Relaxed structures: GaAlN2

Films of GaAlN2 with (11-20) faces were cut to different thicknesses. Each has the bulk's composition, and bare surfaces. The in-plane lattice was held at the bulk's, and all atoms relaxed.

The (11-20) surface of GaAlN2 (P3m1), 4.7 Å film, relaxed in PBEsol (Quantum ESPRESSO):
12
Lattice="5.1003 0 0 0 5.4526 0 0 0 16.1461" pbc="T T F"
N 0.702 2.693 6.451
N 3.195 4.561 6.521
Ga 5.02 4.368 6.645
Al 2.477 2.904 6.676
N 0.704 0 8.073
Al 2.608 0.024 8.073
Ga 0.049 1.809 8.073
N 3.178 1.83 8.073
Al 2.477 2.904 9.47
Ga 5.02 4.368 9.501
N 3.195 4.561 9.625
N 0.702 2.693 9.695

The (11-20) surface of GaAlN2 (P3m1), 6.3 Å film, relaxed in PBEsol (Quantum ESPRESSO):
16
Lattice="5.1003 0 0 0 5.4526 0 0 0 17.7191" pbc="T T F"
N 0.7 2.705 6.446
N 3.197 4.542 6.544
Al 2.465 2.904 6.724
Ga 5.017 4.367 6.695
Al 2.589 0.028 8.021
Ga 0.025 1.803 7.991
N 3.166 1.829 8.071
N 0.692 5.451 8.069
N 3.166 4.555 9.648
N 0.692 2.725 9.65
Al 2.589 2.754 9.698
Ga 0.025 4.529 9.728
Al 2.465 0.178 10.995
Ga 5.017 1.64 11.024
N 3.197 1.816 11.175
N 0.7 5.431 11.273

The (11-20) surface of GaAlN2 (P3m1), 7.9 Å film, relaxed in PBEsol (Quantum ESPRESSO):
20
Lattice="5.1003 0 0 0 5.4526 0 0 0 19.2921" pbc="T T F"
N 0.697 2.699 6.443
N 3.192 4.54 6.545
Al 2.462 2.9 6.716
Ga 5.012 4.363 6.673
N 0.69 0.005 8.049
Al 2.588 0.019 8.04
Ga 0.027 1.812 8.012
N 3.164 1.822 8.071
N 0.671 2.713 9.646
Al 2.579 2.745 9.646
Ga 0.014 4.543 9.646
N 3.149 4.57 9.646
N 0.69 0.005 11.243
N 3.164 1.822 11.221
Al 2.588 0.019 11.253
Ga 0.027 1.812 11.28
Al 2.462 2.9 12.576
Ga 5.012 4.363 12.619
N 3.192 4.54 12.747
N 0.697 2.699 12.849

The (11-20) surface of GaAlN2 (P3m1), 9.4 Å film, relaxed in PBEsol (Quantum ESPRESSO):
24
Lattice="5.1003 0 0 0 5.4526 0 0 0 20.8652" pbc="T T F"
N 0.696 2.7 6.439
N 3.192 4.537 6.55
Al 2.46 2.897 6.719
Ga 5.013 4.363 6.674
N 0.688 0.003 8.049
Al 2.585 0.018 8.038
Ga 0.02 1.808 7.999
N 3.161 1.82 8.074
N 0.673 2.722 9.629
N 3.15 4.56 9.648
Al 2.576 2.741 9.662
Ga 0.013 4.547 9.661
Al 2.576 0.014 11.204
Ga 0.013 1.821 11.205
N 3.15 1.833 11.217
N 0.673 5.449 11.236
N 0.688 2.73 12.817
Al 2.585 2.744 12.827
N 3.161 4.546 12.791
Ga 0.02 4.534 12.867
Al 2.46 0.171 14.146
Ga 5.013 1.637 14.191
N 3.192 1.81 14.315
N 0.696 5.426 14.427
